BaCaSi4 (C2221)

The starting structure is that of BaSi2 (P4_332), with 1/2 of the Ba replaced by Ca in one ordered arrangement.

Method
The geometry is from PBEsol (GPAW, 500 eV cutoff) under symmetry constraints. Values from the machine-learned potential PET-MAD-S 1.6 follow a separate relaxation.

Computing times, on virtual CPUs of a shared server
Method | k-points | One run
PBEsol (GPAW) | 5×5×5 | 72 s on 6 CPUs
PET-MAD-S 1.6 | n/a | under 1 s on 1 CPU
One run is the wall time to compute the 12-atom cell from scratch, at fixed geometry with those k-points, plus any analysis of its bands, orbitals and charges, which differs between methods.

The density of states is a broadened average over interpolated bands, and can be 20% or more from the value at the Fermi level itself.

Structure
The crystal is orthorhombic (C2221). Its primitive cell in POSCAR format:
BaCaSi4
1.0
4.6489 -4.5519 0
4.6489 4.5519 0
0 0 6.523
Si Ca Ba
8 2 2
Direct
0.1831 0.5748 0.6976
0.9167 0.6595 0.4586
0.4252 0.8169 0.8024
0.0833 0.3405 0.9586
0.5748 0.1831 0.3024
0.3405 0.0833 0.0414
0.6595 0.9167 0.5414
0.8169 0.4252 0.1976
0.3772 0.6228 0.25
0.6228 0.3772 0.75
0.1231 0.1231 0.5
0.8769 0.8769 0

Properties
Method | Formation energy (eV/atom) | Volume per atom (Å³) | Bulk modulus (GPa) | Density of states within 0.4 eV of E_F (states/eV per atom)
PBEsol | −0.384 | 23.01 | n/a | 0.23
PET-MAD-S 1.6 | −0.395 | 23.31 | 57 | n/a

It has no band gap in PBEsol.

Stability
At 0 K, PET-MAD-S 1.6 finds no imaginary vibration at the zone centre.